Computed properties of ZrV2O6H2 (P-3m1)

The starting structure is that of H2P2ZrO6 (P-3m1), with P replaced by V.

Method
The geometry is from PBE+D3(BJ) (GPAW, 800 eV cutoff) under symmetry constraints. Single-point runs followed with the hybrid HSE03 (VASP) and LAK (VASP). Values from the machine-learned potential MACE-MPA-0+D3(BJ) follow a separate relaxation.

Computing times, on virtual CPUs of a shared server
Method | k-points | One run
PBE+D3(BJ) (GPAW) | 5×5×4 | 5.8 min on 2 CPUs
LAK (VASP) | 5×5×4 | not given
HSE03 (VASP) | 3×3×3 | not given
MACE-MPA-0+D3(BJ) | n/a | under 1 s on 1 CPU
One run is the wall time to compute the 11-atom cell from scratch, at fixed geometry with those k-points, plus any analysis of its bands, orbitals and charges, which differs between methods.

Structure
The crystal is trigonal (P-3m1). Its primitive cell in extended XYZ format, in Å:
11
Lattice="5.7942 0 0 -2.8971 5.0179 0 0 0 5.5383" pbc="T T T"
H 2.897 1.673 2.278
H 0 3.345 3.261
O 1.483 0.856 4.349
O -1.414 4.162 1.189
O 0 1.713 1.189
O 1.414 4.162 1.189
O 4.311 0.856 4.349
O 2.897 3.305 4.349
V 2.897 1.673 3.91
V 0 3.345 1.628
Zr 0 0 0

Zr has 6 O at 2.08 Å; V has 1 H at 1.63 and 3 O at 1.69 Å.

Properties
Property | Method and value
Band gap (eV) | PBE+D3(BJ) gives 2.58, HSE03 gives 3.87, LAK gives 3.06
Formation energy (eV/atom) | PBE+D3(BJ) gives −1.954
Volume per atom (Å³) | PBE+D3(BJ) gives 14.64, MACE-MPA-0+D3(BJ) gives 17.04
Bulk modulus (GPa) | MACE-MPA-0+D3(BJ) gives 43
Harmonic-mean electron mass (m_e) | PBE+D3(BJ) gives 1.536, LAK gives 1.508

In PBE+D3(BJ) the gap is indirect; the valence edge is mainly O p; the conduction edge is mainly V d.

Stability
At 0 K, MACE-MPA-0+D3(BJ) finds no imaginary vibration at the zone centre.